Crystal record: Hf2SnPtS8 (P3m1)

Hf2SnPtS8 was built from Ti2SnPtS8 (P3m1; itself made from SnS2 by substitution) by replacing Ti by Hf.

Structure relaxed by r2SCAN+rVV10 in our DFT code. Also run on that structure: the hybrid HSE06 (VASP). Relaxed separately: rVV10 (our DFT code).

Computing times, on virtual CPUs of a shared AMD EPYC server
Method | k-points | One run
r2SCAN+rVV10 (our DFT code) | 9×9×1 | 61 s on 1 CPU
rVV10 (our DFT code) | 9×9×1 | 43 s on 1 CPU
r2SCAN (VASP) | 9×9×1 | not given
HLE17 (VASP) | 9×9×1 | not given
r2SCAN0 (our DFT code) | 5×5×1 | 70 s on 2 CPUs
HSE06 (VASP) | 5×5×1 | not given
One run is the wall time to compute the 12-atom cell from scratch, at fixed geometry with those k-points, plus any analysis of its bands, orbitals and charges, which differs between methods.

Spin-orbit coupling is left out of the properties listed below, though the crystal holds Pt. The formation energy's elemental references include the S8 molecule.

The crystal is trigonal (P3m1). Its primitive cell in POSCAR format:
Hf2SnPtS8
1.0
3.6134 0 0
-1.8067 3.1293 0
0 0 22.9489
S Hf Sn Pt
8 2 1 1
Direct
0.3333 0.6667 0.071
0.6667 0.3333 0.197
0.3333 0.6667 0.3011
0.6667 0.3333 0.4272
0.3333 0.6667 0.5563
0.6667 0.3333 0.6882
0.3333 0.6667 0.8142
0.6667 0.3333 0.945
0 0 0.008
0 0 0.7512
0 0 0.4918
0 0 0.2491

Property | Method and value
Band gap (eV) | r2SCAN+rVV10 gives 1.04, HSE06 gives 1.54, rVV10 gives 0.66
Formation energy (eV/atom) | r2SCAN+rVV10 gives −1.216, rVV10 gives −1.086
Volume per atom (Å³) | r2SCAN+rVV10 gives 21.62, rVV10 gives 22.07
Bulk modulus (GPa) | rVV10 gives 42

In r2SCAN+rVV10 the gap is indirect; the valence edge is mainly S p; the conduction edge is mainly Hf d and S p. r2SCAN0 typically makes a semiconductor's gap 0.7 eV too wide. The hybrid r2SCAN0 in our DFT code disagrees on the band gap, giving 2.40 eV.

At 0 K, r2SCAN+rVV10 finds no imaginary vibration at the zone centre.